Relaxed structures: ZnAlAsS

In ZnAlAsS, every As atom was replaced by Sb or Bi. Each began in the structure of ZnAlAsS, and the atoms and the lattice relaxed within its symmetry.

ZnAlAsS (R3m), relaxed in PBEsol (VASP):
{"group": "R3m", "cell": {"a": 3.922, "c": 19.012}, "sites": [["Al", "3a", 0, 0, 0.4967], ["As", "3a", 0, 0, 0.8735], ["S", "3a", 0, 0, 0.3753], ["Zn", "3a", 0, 0, 0.0003]]}

ZnAlBiS (R3m), relaxed in PBEsol (VASP):
{"group": "R3m", "cell": {"a": 4.188, "c": 20.14}, "sites": [["Al", "3a", 0, 0, 0.5117], ["Bi", "3a", 0, 0, 0.1246], ["S", "3a", 0, 0, 0.6258], ["Zn", "3a", 0, 0, 0.9921]]}

ZnAlSbS (R3m), held on the lattice of ZnAlAsS, relaxed in r2SCAN (VASP):
{"group": "R3m", "cell": {"a": 3.93, "c": 19.066}, "sites": [["Al", "3a", 0, 0, 0.4897], ["S", "3a", 0, 0, 0.3732], ["Sb", "3a", 0, 0, 0.8761], ["Zn", "3a", 0, 0, 0.0068]]}

ZnAlSbS (R3m), held on the lattice of ZnAlAsS, relaxed in PBEsol (VASP):
{"group": "R3m", "cell": {"a": 3.922, "c": 19.01}, "sites": [["Al", "3a", 0, 0, 0.5107], ["S", "3a", 0, 0, 0.6278], ["Sb", "3a", 0, 0, 0.1233], ["Zn", "3a", 0, 0, 0.9924]]}
